Relaxed structures: Au32Al15Ge

A second Ge atom was put on Al sites at different distances from the first, in Ge-doped Au2Al. All runs used one cell of 48 atoms, in which the atoms and the lattice relaxed.

Au32Al15Ge (I4/mmm), relaxed in r2SCAN:
{"group": "I4/mmm", "cell": {"a": 9.502, "c": 17.538}, "sites": [["Al", "2b", 0, 0, 0.5], ["Al", "4c", 0, 0.5, 0], ["Al", "8h", 0.2489, 0.2489, 0.5], ["Al", "16n", 0, 0.2496, 0.25], ["Au", "4e", 0, 0, 0.171], ["Au", "4e", 0, 0, 0.328], ["Au", "8g", 0, 0.5, 0.1725], ["Au", "16m", 0.2492, 0.2492, 0.1716], ["Au", "16n", 0, 0.249, 0.4214], ["Au", "16n", 0, 0.257, 0.0789], ["Ge", "2a", 0, 0, 0]]}

Au32Al15Ge (I4/mmm), relaxed in PBEsol:
{"group": "I4/mmm", "cell": {"a": 9.456, "c": 17.427}, "sites": [["Al", "2b", 0, 0, 0.5], ["Al", "4c", 0, 0.5, 0], ["Al", "8h", 0.2495, 0.2495, 0.5], ["Al", "16n", 0, 0.2496, 0.25], ["Au", "4e", 0, 0, 0.1707], ["Au", "4e", 0, 0, 0.3283], ["Au", "8g", 0, 0.5, 0.1721], ["Au", "16m", 0.2495, 0.2495, 0.1712], ["Au", "16n", 0, 0.2492, 0.4212], ["Au", "16n", 0, 0.2562, 0.0793], ["Ge", "2a", 0, 0, 0]]}

Au32Al15Ge (I4/mmm), relaxed in r2SCAN+D3(BJ):
{"group": "I4/mmm", "cell": {"a": 9.424, "c": 17.507}, "sites": [["Al", "2b", 0, 0, 0.5], ["Al", "4c", 0, 0.5, 0], ["Al", "8h", 0.2489, 0.2489, 0.5], ["Al", "16n", 0, 0.2496, 0.2501], ["Au", "4e", 0, 0, 0.1712], ["Au", "4e", 0, 0, 0.3279], ["Au", "8g", 0, 0.5, 0.1726], ["Au", "16m", 0.2492, 0.2492, 0.1716], ["Au", "16n", 0, 0.249, 0.4215], ["Au", "16n", 0, 0.2565, 0.0788], ["Ge", "2a", 0, 0, 0]]}

Au16Al7Ge (Fmmm), close pair, relaxed in r2SCAN (doubtful: the cells may differ in a second way, such as a distortion that only some of them made, so their differences needn't come from the stated change):
{"group": "Fmmm", "cell": {"a": 13.472, "b": 13.517, "c": 17.487}, "sites": [["Al", "8h", 0, 0.1198, 0], ["Al", "16l", 0.1201, 0.25, 0.25], ["Al", "16n", 0.1294, 0, 0.2501], ["Al", "16o", 0.2486, 0.13, 0], ["Au", "16m", 0, 0.1197, 0.3292], ["Au", "16m", 0, 0.1217, 0.1719], ["Au", "16n", 0.1275, 0, 0.0789], ["Au", "16n", 0.1366, 0, 0.4202], ["Au", "32p", 0.1233, 0.2465, 0.0794], ["Au", "32p", 0.2493, 0.1292, 0.3278], ["Ge", "8h", 0, 0.12, 0.5]]}

Au16Al7Ge (Fmmm), close pair, relaxed in PBEsol (doubtful: the cells may differ in a second way, such as a distortion that only some of them made, so their differences needn't come from the stated change):
{"group": "Fmmm", "cell": {"a": 13.398, "b": 13.446, "c": 17.378}, "sites": [["Al", "8h", 0, 0.12, 0], ["Al", "16l", 0.1201, 0.25, 0.25], ["Al", "16n", 0.1295, 0, 0.2501], ["Al", "16o", 0.2492, 0.1301, 0], ["Au", "16m", 0, 0.1197, 0.3295], ["Au", "16m", 0, 0.121, 0.1716], ["Au", "16n", 0.1283, 0, 0.0791], ["Au", "16n", 0.136, 0, 0.4198], ["Au", "32p", 0.1227, 0.2469, 0.0797], ["Au", "32p", 0.2495, 0.1296, 0.3282], ["Ge", "8h", 0, 0.1195, 0.5]]}

Au16Al7Ge (Fmmm), close pair, relaxed in r2SCAN+D3(BJ) (doubtful: the cells may differ in a second way, such as a distortion that only some of them made, so their differences needn't come from the stated change):
{"group": "Fmmm", "cell": {"a": 13.359, "b": 13.407, "c": 17.452}, "sites": [["Al", "8h", 0, 0.1188, 0], ["Al", "16l", 0.1191, 0.25, 0.25], ["Al", "16n", 0.1305, 0, 0.25], ["Al", "16o", 0.2487, 0.1311, 0], ["Au", "16m", 0, 0.1188, 0.3291], ["Au", "16m", 0, 0.1205, 0.172], ["Au", "16n", 0.1287, 0, 0.0788], ["Au", "16n", 0.1371, 0, 0.4203], ["Au", "32p", 0.1222, 0.2467, 0.0793], ["Au", "32p", 0.2493, 0.1302, 0.3278], ["Ge", "8h", 0, 0.119, 0.5]]}

Au16Al7Ge (Cmmm), middle pair, relaxed in r2SCAN:
{"group": "Cmmm", "cell": {"a": 9.593, "b": 17.416, "c": 4.769}, "sites": [["Al", "2b", 0, 0.5, 0], ["Al", "4e", 0.25, 0.25, 0], ["Al", "4h", 0.2472, 0.5, 0.5], ["Al", "4j", 0, 0.2495, 0.5], ["Au", "4i", 0, 0.1711, 0], ["Au", "4i", 0, 0.327, 0], ["Au", "4j", 0, 0.0802, 0.5], ["Au", "4j", 0, 0.4207, 0.5], ["Au", "8p", 0.2418, 0.4206, 0], ["Au", "8q", 0.2489, 0.1711, 0.5], ["Ge", "2a", 0, 0, 0]]}

Au16Al7Ge (Cmmm), middle pair, relaxed in PBEsol:
{"group": "Cmmm", "cell": {"a": 9.526, "b": 17.332, "c": 4.743}, "sites": [["Al", "2b", 0, 0.5, 0], ["Al", "4e", 0.25, 0.25, 0], ["Al", "4h", 0.2485, 0.5, 0.5], ["Al", "4j", 0, 0.2498, 0.5], ["Au", "4i", 0, 0.1709, 0], ["Au", "4i", 0, 0.3275, 0], ["Au", "4j", 0, 0.0804, 0.5], ["Au", "4j", 0, 0.4206, 0.5], ["Au", "8p", 0.243, 0.4203, 0], ["Au", "8q", 0.2489, 0.1709, 0.5], ["Ge", "2a", 0, 0, 0]]}

Au16Al7Ge (Cmmm), middle pair, relaxed in r2SCAN+D3(BJ):
{"group": "Cmmm", "cell": {"a": 9.511, "b": 17.387, "c": 4.729}, "sites": [["Al", "2b", 0, 0.5, 0], ["Al", "4e", 0.25, 0.25, 0], ["Al", "4h", 0.2475, 0.5, 0.5], ["Al", "4j", 0, 0.2496, 0.5], ["Au", "4i", 0, 0.1712, 0], ["Au", "4i", 0, 0.3271, 0], ["Au", "4j", 0, 0.0801, 0.5], ["Au", "4j", 0, 0.4208, 0.5], ["Au", "8p", 0.2425, 0.4207, 0], ["Au", "8q", 0.2491, 0.1712, 0.5], ["Ge", "2a", 0, 0, 0]]}

Au16Al7Ge (P4/mmm), far pair, relaxed in r2SCAN:
{"group": "P4/mmm", "cell": {"a": 6.755, "c": 8.724}, "sites": [["Al", "1c", 0.5, 0.5, 0], ["Al", "2f", 0, 0.5, 0], ["Al", "4k", 0.2493, 0.2493, 0.5], ["Au", "2g", 0, 0, 0.3424], ["Au", "2h", 0.5, 0.5, 0.3458], ["Au", "4i", 0, 0.5, 0.3423], ["Au", "8r", 0.2556, 0.2556, 0.159], ["Ge", "1a", 0, 0, 0]]}

Au16Al7Ge (P4/mmm), far pair, relaxed in PBEsol:
{"group": "P4/mmm", "cell": {"a": 6.716, "c": 8.678}, "sites": [["Al", "1c", 0.5, 0.5, 0], ["Al", "2f", 0, 0.5, 0], ["Al", "4k", 0.2493, 0.2493, 0.5], ["Au", "2g", 0, 0, 0.3417], ["Au", "2h", 0.5, 0.5, 0.3451], ["Au", "4i", 0, 0.5, 0.3418], ["Au", "8r", 0.2551, 0.2551, 0.1596], ["Ge", "1a", 0, 0, 0]]}

Au16Al7Ge (P4/mmm), far pair, relaxed in r2SCAN+D3(BJ):
{"group": "P4/mmm", "cell": {"a": 6.7, "c": 8.706}, "sites": [["Al", "1c", 0.5, 0.5, 0], ["Al", "2f", 0, 0.5, 0], ["Al", "4k", 0.2493, 0.2493, 0.5], ["Au", "2g", 0, 0, 0.3425], ["Au", "2h", 0.5, 0.5, 0.3458], ["Au", "4i", 0, 0.5, 0.3425], ["Au", "8r", 0.2553, 0.2553, 0.1588], ["Ge", "1a", 0, 0, 0]]}

Au2Al (I4/mmm), relaxed in r2SCAN+D3(BJ):
{"group": "I4/mmm", "cell": {"a": 3.306, "c": 8.829}, "sites": [["Al", "2a", 0, 0, 0], ["Au", "4e", 0, 0, 0.3443]]}
